Tetragonal Na2PbOTe from first principles

Na2PbOTe was modelled from Na2CdOTe (P4/mmm) by replacing Cd by Pb.

VASP relaxed the cell in r2SCAN, with PBE PAW potentials (O, Na_pv, Te, Pb_d), a 520 eV cutoff, Gaussian smearing of 0.02 eV. That geometry also served for G0W0@r2SCAN (VASP). A copy was also relaxed with PBEsol (VASP).

Computing times, on virtual CPUs of a shared Intel Xeon server
Method | k-points | One run
r2SCAN (VASP) | 5×5×6 | 2.5 min on 1 CPU
PBEsol (VASP) | 5×5×6 | 24 s on 1 CPU
r2SCAN+D3(BJ) (VASP) | 5×5×6 | 2.9 min on 1 CPU
HSE06 (VASP) | 3×3×3 | 2.5 min on 1 CPU
G0W0@r2SCAN (VASP) | 4×4×4 | 49 min on 16 CPUs
evGW0@r2SCAN (VASP) | 4×4×4 | 25 min on 16 CPUs
One run is the wall time to compute the 5-atom cell from scratch, at fixed geometry with those k-points, plus any analysis of its bands, orbitals and charges, which differs between methods.

A machine-learned potential finds that this structure, once disturbed, distorts and gains at least 22 meV per atom. The G0W0@r2SCAN gap is rough, as its basis and k-mesh aren't fully converged. Spin-orbit coupling is left out of the properties listed below, though the crystal holds Pb and Te. Optical values are for the mean permittivity over polarisations, from direct transitions, broadened by 0.1 eV or more, and lack excitons, local fields and phonons. They have a k-mesh of their own (14×14×16), which can leave them a few per cent off. For G0W0@r2SCAN they come from the transitions of r2SCAN, all moved by the difference between the direct gaps, which can jump by a few tenths of an eV where that gap changes its k-point or its bands. The onset of absorption is not the band gap. In tests on known crystals, it was typically 23% too low in PBEsol and 8% too low in r2SCAN.

Tetragonal, P4/mmm (No. 123), with a = 4.713 Å, c = 4.965 Å
O 1b (0, 0, 1/2)
Na 2e (0, 1/2, 1/2)
Pb 1a (0, 0, 0)
Te 1c (1/2, 1/2, 0)

Property | r2SCAN | G0W0@r2SCAN | PBEsol
Band gap (eV) | 0.31 | 0.39 | 0.00
Formation energy (eV/atom) | −1.148 | n/a | −0.998
Volume per atom (Å³) | 22.06 | n/a | 21.71
Onset of strong absorption (10 per μm), in eV | 1.02 | 1.08 | n/a
Reflectance at 589 nm (%) | 37.3 | 36.1 | 45.6
Refractive index at 589 nm | 3.80 | 3.71 | 4.18

In r2SCAN the valence edge is mainly O p, Pb s and Te p; the conduction edge is mainly Pb p and Te s. The self-consistent evGW0@r2SCAN in the program VASP gives a band gap of 0.27 eV. The hybrid HSE06 in the program VASP disagrees on the reflectance at 589 nm, giving 19.1%. VdW-DF2 in the program VASP disagrees on the volume per atom, giving 24.10 Å³.

At 0 K, PBEsol finds it unstable, with imaginary vibration at the zone centre (down to 185i cm⁻¹).